Relaxed structures from a DFT study of As on Si's site in Si3N4 (P31c)

They can include metastable forms and reference structures, such as a clean host or a free molecule. Learned potentials proposed many of the starting structures, and made any amorphous part.

A periodic cell (AsN48Si35, net moment 1 μB), relaxed in DD-RSH-CAM:
84
Lattice="3.8763 -6.7139 5.6197 -7.7525 0 5.6197 -3.8763 -6.7139 -5.6197" pbc="T T T"
N -3.87 -6.718 -3.976
N -2.695 -8.875 -2.631
N -6.326 -6.672 -2.589
N -2.57 -4.626 -2.581
N -5.028 -9.348 -1.284
N -8.791 -6.399 -1.264
N -1.021 -6.399 -1.268
N -1.159 -2.618 -1.269
Si -3.563 -8.422 -1.199
N -3.871 -6.716 -1.17
Si -5.505 -6.136 -1.152
Si -2.551 -5.592 -1.151
N -5.609 -4.405 -1.186
As -1.29 -10.062 -0.011
Si -6.174 -9.597 0.001
Si -7.976 -7.262 0.007
Si -0.21 -7.216 0.013
Si -5.227 -3.26 0.039
Si -2.311 -2.88 0.007
N -2.618 -8.8 0.198
N -6.326 -6.763 0.219
N -2.689 -4.567 0.219
N -5.558 -9.03 1.537
N -8.778 -7.016 1.54
N -1.045 -7.024 1.527
N -1.695 -2.304 1.535
Si -10.309 -7.835 1.628
Si -2.567 -7.838 1.649
Si -5.508 -7.296 1.649
N -3.881 -6.715 1.646
Si -3.567 -5.014 1.648
N -5.028 -4.083 1.554
Si -1.63 -0.567 1.639
Si 0.331 -11.736 1.694
N -1.096 -10.798 1.774
N -0.05 -4.499 2.422
N -3.874 -11.183 2.542
N -7.739 -4.474 2.514
Si 1.514 -3.849 2.692
Si -4.098 -12.867 2.828
Si -5.224 -10.152 2.82
Si -7.973 -6.154 2.817
Si -0.241 -6.176 2.804
Si -6.178 -3.82 2.812
Si -9.079 -3.44 2.821
Si -1.36 -3.446 2.797
Si -2.318 -10.534 2.911
N -6.506 -11.312 3.024
N -2.692 -8.843 3.039
N 1.372 -6.779 3.002
N -6.328 -6.678 3.028
N -2.632 -4.605 3.027
N -6.562 -2.137 3.018
N 2.111 -4.516 4.123
N -1.03 -6.401 4.346
N -5.555 -4.389 4.329
N -5.025 -9.334 4.353
Si 2.22 -6.194 4.389
Si -5.502 -6.119 4.449
Si -7.438 -1.7 4.449
Si -6.458 -12.303 4.453
Si -3.563 -8.399 4.464
N -3.878 -6.702 4.461
Si -2.56 -5.583 4.455
N -7.686 -8.876 5.306
N -0.005 -8.945 5.338
N -3.862 -2.225 5.306
Si -6.153 -9.602 5.633
Si -0.226 -7.258 5.63
Si -5.206 -3.258 5.587
N -6.596 -11.275 5.839
N -2.616 -8.796 5.843
N -6.318 -6.709 5.841
N 1.426 -6.74 5.823
N -2.676 -4.565 5.833
N -6.48 -2.097 5.815
N -5.533 -9.038 7.149
N -5.043 -4.09 7.091
N -1.028 -7.002 7.164
Si -2.563 -7.816 7.27
Si -5.507 -7.303 7.251
N -3.885 -6.702 7.272
Si -3.574 -5 7.257
N -3.887 -6.724 10.065

A periodic cell (AsN48Si35, charge -1), relaxed in DD-RSH-CAM:
84
Lattice="3.8763 -6.7139 5.6197 -7.7525 0 5.6197 -3.8763 -6.7139 -5.6197" pbc="T T T"
N -3.869 -6.702 -3.994
N -2.698 -8.854 -2.616
N -6.328 -6.688 -2.586
N -2.658 -4.566 -2.627
N -1.681 -11.217 -1.327
N -5.03 -9.319 -1.288
N -8.785 -6.425 -1.256
N -1.03 -6.362 -1.283
N -1.154 -2.624 -1.288
Si -3.56 -8.37 -1.191
N -3.868 -6.679 -1.189
Si -5.499 -6.136 -1.156
Si -2.55 -5.557 -1.196
N -5.55 -4.399 -1.195
Si -6.164 -9.595 0.008
Si -7.967 -7.271 0.016
Si -0.189 -7.306 -0.042
Si -5.203 -3.257 0.05
Si -2.291 -2.88 0
As -2.575 -10.695 0.231
N -2.714 -8.812 0.211
N -6.313 -6.766 0.216
N -2.684 -4.557 0.204
N -8.767 -7.019 1.542
N -1.024 -7.013 1.506
N -1.67 -2.31 1.532
Si 0.264 -11.687 1.597
N -1.288 -10.901 1.608
N -5.557 -9.037 1.551
Si -2.527 -7.853 1.623
Si -10.306 -7.824 1.635
N -3.858 -6.716 1.649
Si -3.545 -5.02 1.641
N -5.015 -4.089 1.56
Si -1.615 -0.573 1.643
Si -5.486 -7.295 1.654
N -7.75 -4.468 2.501
N 0.019 -4.481 2.507
N -3.87 -11.18 2.621
Si -4.1 -12.87 2.846
Si -7.967 -6.152 2.822
Si -0.214 -6.178 2.782
Si -6.179 -3.83 2.816
Si 1.596 -3.825 2.818
Si -9.11 -3.429 2.772
Si -1.322 -3.442 2.807
Si -2.302 -10.533 2.941
Si -5.226 -10.142 2.856
N -6.478 -11.336 3.016
N -2.646 -8.841 3.045
N 1.407 -6.769 2.991
N -6.306 -6.642 3.014
N -2.598 -4.605 3.015
N -6.536 -2.141 3.016
N -1.011 -6.407 4.337
N -5.545 -4.377 4.342
N -5.009 -9.331 4.361
Si 2.267 -6.224 4.368
Si -2.542 -5.587 4.445
Si -7.421 -1.722 4.443
Si -6.445 -12.297 4.463
Si -3.562 -8.405 4.46
N -3.862 -6.7 4.455
Si -5.497 -6.113 4.462
N -7.68 -8.852 5.16
N 0.013 -8.938 5.344
N -3.859 -2.236 5.326
Si -6.278 -9.558 5.578
Si -0.216 -7.254 5.624
Si -5.206 -3.267 5.626
N -6.568 -11.281 5.825
N -2.595 -8.797 5.839
N 1.45 -6.754 5.811
N -2.666 -4.567 5.827
N -6.481 -2.106 5.829
N -6.316 -6.63 5.857
N -5.547 -9.028 7.118
Si -5.507 -7.304 7.212
N -1.015 -6.995 7.162
N -5.015 -4.076 7.158
Si -2.553 -7.82 7.266
N -3.87 -6.707 7.261
Si -3.551 -5.009 7.261
N -3.856 -6.746 10.051

A periodic cell (AsN48Si35, charge -2, net moment 1 μB), relaxed in DD-RSH-CAM:
84
Lattice="3.8763 -6.7139 5.6197 -7.7525 0 5.6197 -3.8763 -6.7139 -5.6197" pbc="T T T"
N -3.857 -6.716 -4.001
N -2.705 -8.848 -2.626
N -6.33 -6.694 -2.587
N -2.583 -4.604 -2.617
N -1.664 -11.222 -1.351
N -5.118 -9.237 -1.33
N -8.784 -6.426 -1.258
N -1.013 -6.369 -1.271
N -1.144 -2.625 -1.288
Si -3.582 -8.384 -1.201
N -3.87 -6.673 -1.199
Si -5.499 -6.128 -1.162
Si -2.538 -5.569 -1.19
N -5.604 -4.401 -1.166
As -2.836 -10.651 0.021
Si -6.179 -9.578 -0.001
Si -7.965 -7.264 0.017
Si -0.183 -7.315 -0.035
Si -5.216 -3.265 0.046
Si -2.292 -2.881 -0.006
N -2.743 -8.778 0.208
N -6.31 -6.769 0.218
N -2.675 -4.562 0.208
N -5.56 -9.036 1.547
N -8.76 -7.02 1.545
N -1.02 -7.016 1.511
N -1.676 -2.307 1.52
Si 0.272 -11.687 1.63
Si -2.525 -7.863 1.631
Si -10.304 -7.826 1.63
Si -3.54 -5.02 1.642
N -5.004 -4.08 1.566
Si -1.608 -0.56 1.64
N -1.18 -10.911 1.717
Si -5.48 -7.295 1.653
N -3.854 -6.712 1.657
N -7.724 -4.468 2.506
N 0.002 -4.478 2.505
N -3.868 -11.183 2.625
Si -4.092 -12.866 2.845
Si -7.965 -6.151 2.828
Si -0.213 -6.177 2.783
Si -6.161 -3.828 2.822
Si 1.578 -3.821 2.828
Si -9.089 -3.436 2.776
Si -1.337 -3.427 2.804
Si -2.264 -10.548 2.895
Si -5.215 -10.147 2.855
N -6.475 -11.337 3.021
N -2.659 -8.849 3.042
N 1.409 -6.766 3
N -6.301 -6.647 3.019
N -2.603 -4.604 3.02
N -6.53 -2.14 3.017
N -1.012 -6.413 4.337
N -5.539 -4.382 4.348
N -5.004 -9.336 4.363
Si 2.274 -6.207 4.386
Si -2.542 -5.589 4.446
Si -7.417 -1.717 4.443
Si -6.442 -12.293 4.476
Si -3.556 -8.415 4.456
N -3.859 -6.704 4.461
Si -5.493 -6.12 4.467
N -7.658 -8.849 5.158
N 0.007 -8.951 5.337
N -3.877 -2.233 5.34
Si -6.271 -9.575 5.587
Si -0.213 -7.266 5.622
Si -5.212 -3.272 5.636
N -6.534 -11.292 5.844
N -2.597 -8.793 5.845
N 1.448 -6.778 5.803
N -2.671 -4.559 5.822
N -6.482 -2.11 5.825
N -6.309 -6.631 5.867
N -5.534 -9.03 7.124
Si -5.504 -7.304 7.225
N -1.01 -6.997 7.16
N -5.02 -4.08 7.162
Si -2.548 -7.815 7.268
N -3.866 -6.703 7.267
Si -3.551 -5.002 7.265
N -3.85 -6.747 10.051

A periodic cell (AsN48Si35, charge -3), relaxed in DD-RSH-CAM:
84
Lattice="3.8763 -6.7139 5.6197 -7.7525 0 5.6197 -3.8763 -6.7139 -5.6197" pbc="T T T"
N -3.859 -6.712 -4.024
N -2.675 -8.806 -2.666
N -6.33 -6.694 -2.597
N -2.553 -4.635 -2.617
N -1.59 -11.25 -1.357
N -5.204 -9.186 -1.359
N -8.781 -6.427 -1.266
N -1 -6.371 -1.264
N -1.142 -2.634 -1.29
Si -3.551 -8.499 -1.196
N -3.863 -6.716 -1.207
Si -5.476 -6.146 -1.173
Si -2.548 -5.605 -1.19
N -5.62 -4.414 -1.161
As -2.935 -10.562 -0.186
Si -6.199 -9.566 -0.01
Si -7.96 -7.255 0.012
Si -0.189 -7.319 -0.021
Si -5.225 -3.277 0.039
Si -2.297 -2.888 -0.01
N -6.305 -6.772 0.214
N -2.682 -4.572 0.201
N -2.715 -8.723 0.253
N -5.568 -9.037 1.546
N -8.757 -6.995 1.529
N -1.01 -6.999 1.531
N -1.683 -2.313 1.514
Si 0.275 -11.685 1.637
Si -10.301 -7.803 1.605
Si -5.479 -7.297 1.65
Si -3.544 -5.021 1.639
N -5.002 -4.076 1.568
Si -1.605 -0.563 1.635
Si -2.515 -7.845 1.664
N -3.86 -6.704 1.68
N -1.135 -10.902 1.76
N -7.713 -4.468 2.507
N -0.009 -4.465 2.511
N -3.867 -11.181 2.626
Si -4.084 -12.858 2.838
Si -5.21 -10.15 2.85
Si -0.2 -6.158 2.794
Si -7.967 -6.149 2.83
Si -6.154 -3.827 2.826
Si -9.084 -3.449 2.779
Si -1.359 -3.421 2.812
Si -2.254 -10.551 2.873
Si 1.559 -3.788 2.905
N -6.473 -11.338 3.017
N 1.409 -6.777 3.013
N -6.302 -6.649 3.02
N -2.615 -4.611 3.021
N -6.525 -2.142 3.014
N -2.656 -8.845 3.062
N -1.013 -6.406 4.345
N -5.005 -9.337 4.363
Si 2.289 -6.212 4.398
N -5.542 -4.384 4.356
Si -7.415 -1.725 4.439
Si -6.441 -12.293 4.473
Si -3.558 -8.419 4.463
N -3.861 -6.707 4.472
Si -5.496 -6.124 4.473
Si -2.548 -5.585 4.453
N -7.648 -8.846 5.162
N -0.002 -8.959 5.332
N -3.9 -2.228 5.357
Si -6.269 -9.582 5.591
Si -0.207 -7.269 5.62
Si -5.225 -3.277 5.659
N -6.517 -11.296 5.845
N 1.456 -6.807 5.795
N -2.689 -4.552 5.825
N -6.487 -2.109 5.817
N -2.601 -8.797 5.852
N -6.309 -6.635 5.874
N -5.53 -9.036 7.129
Si -5.507 -7.306 7.235
N -1.007 -6.998 7.157
N -5.04 -4.077 7.181
Si -2.546 -7.813 7.268
N -3.868 -6.703 7.271
Si -3.575 -4.991 7.274
N -3.836 -6.761 10.045
